Relaxed structures: CoAgCu

Films of CoAgCu with (010) faces were cut to different thicknesses. Each has the bulk's composition, and bare surfaces. Indices refer to the conventional cell of the ordered crystal (P21/m). On the hexagonal axes of the simpler crystal in which Co and Cu aren't told apart, (010) is of the type {11-20}. The in-plane lattice was held at the bulk's, and all atoms relaxed.

The (010) surface of CoAgCu (P21/m), 4.0 Å film, spin-polarized, relaxed in PBE (VASP):
9
Lattice="6.4739 -0.0032 0 -0.0221 4.7477 0 0 0 15.6911" pbc="T T F"
Ag 0.003 1.193 6.368
Cu 2.238 4.367 6.639
Co 4.123 2.745 6.768
Cu 4.301 0.395 7.846
Co 2.234 1.944 7.846
Ag 0.004 3.55 7.846
Co 4.123 2.745 8.924
Cu 2.238 4.367 9.052
Ag 0.003 1.193 9.323

The (010) surface of CoAgCu (P21/m), 5.4 Å film, spin-polarized, relaxed in PBE (VASP):
12
Lattice="6.4739 -0.0032 0 -0.0221 4.7477 0 0 0 17.0367" pbc="T T F"
Ag 6.454 1.207 6.348
Cu 2.223 4.409 6.695
Co 4.101 2.757 6.942
Ag 0.001 3.57 7.734
Cu 4.264 0.412 7.823
Co 2.199 1.965 7.82
Co 4.253 2.779 9.216
Cu 2.188 4.332 9.213
Ag 6.451 1.175 9.302
Co 2.351 1.988 10.094
Cu 4.229 0.335 10.342
Ag -0.002 3.538 10.688

The (010) surface of CoAgCu (P21/m), 6.7 Å film, spin-polarized, relaxed in PBE (VASP):
15
Lattice="6.4739 -0.0032 0 -0.0221 4.7477 0 0 0 18.3823" pbc="T T F"
Ag 0.036 1.204 6.306
Cu 2.243 4.403 6.714
Co 4.098 2.721 6.891
Ag -0.009 3.557 7.713
Cu 4.284 0.379 7.848
Co 2.248 1.972 7.921
Ag 6.45 1.184 9.191
Co 4.157 2.73 9.191
Cu 2.215 4.35 9.191
Cu 4.284 0.379 10.534
Co 2.248 1.972 10.461
Ag -0.009 3.557 10.67
Co 4.098 2.721 11.491
Cu 2.243 4.403 11.669
Ag 0.036 1.204 12.076
